Relaxed structures: SrAl2TiO6

In SrAl2TiO6, every Ti atom was replaced by Zr, Nb, Sn or Hf. Each began in the structure of SrAl2TiO6, and the atoms and the lattice relaxed within its symmetry.

SrAl2TiO6 (I-42m), unstable to distortion according to a learned potential, relaxed in r2SCAN (VASP):
{"group": "I-42m", "cell": {"a": 5.198, "c": 7.32}, "sites": [["Al", "4d", 0, 0.5, 0.25], ["O", "4c", 0, 0.5, 0], ["O", "8i", 0.1748, 0.1748, 0.7915], ["Sr", "2b", 0, 0, 0.5], ["Ti", "2a", 0, 0, 0]]}

SrAl2TiO6 (I-42m), unstable to distortion according to a learned potential, relaxed in PBEsol (GPAW):
{"group": "I-42m", "cell": {"a": 5.193, "c": 7.352}, "sites": [["Al", "4d", 0, 0.5, 0.25], ["O", "4c", 0, 0.5, 0], ["O", "8i", 0.1736, 0.1736, 0.7922], ["Sr", "2b", 0, 0, 0.5], ["Ti", "2a", 0, 0, 0]]}

SrAl2ZrO6 (I-42m), unstable to distortion according to a learned potential, relaxed in r2SCAN (VASP):
{"group": "I-42m", "cell": {"a": 5.203, "c": 7.494}, "sites": [["Al", "4d", 0, 0.5, 0.25], ["O", "4c", 0, 0.5, 0], ["O", "8i", 0.1848, 0.1848, 0.7812], ["Sr", "2b", 0, 0, 0.5], ["Zr", "2a", 0, 0, 0]]}

SrAl2NbO6 (I-42m), unstable to distortion according to a learned potential, relaxed in PBEsol (GPAW):
{"group": "I-42m", "cell": {"a": 5.147, "c": 7.557}, "sites": [["Al", "4d", 0, 0.5, 0.25], ["Nb", "2a", 0, 0, 0], ["O", "4c", 0, 0.5, 0], ["O", "8i", 0.1759, 0.1759, 0.7846], ["Sr", "2b", 0, 0, 0.5]]}

SrAl2SnO6 (I-42m), unstable to distortion according to a learned potential, relaxed in PBEsol (GPAW):
{"group": "I-42m", "cell": {"a": 5.282, "c": 7.433}, "sites": [["Al", "4d", 0, 0.5, 0.25], ["O", "4c", 0, 0.5, 0], ["O", "8i", 0.1809, 0.1809, 0.7842], ["Sn", "2a", 0, 0, 0], ["Sr", "2b", 0, 0, 0.5]]}

SrAl2HfO6 (I-42m), unstable to distortion according to a learned potential, relaxed in PBEsol (GPAW):
{"group": "I-42m", "cell": {"a": 5.197, "c": 7.51}, "sites": [["Al", "4d", 0, 0.5, 0.25], ["Hf", "2a", 0, 0, 0], ["O", "4c", 0, 0.5, 0], ["O", "8i", 0.1824, 0.1824, 0.7832], ["Sr", "2b", 0, 0, 0.5]]}
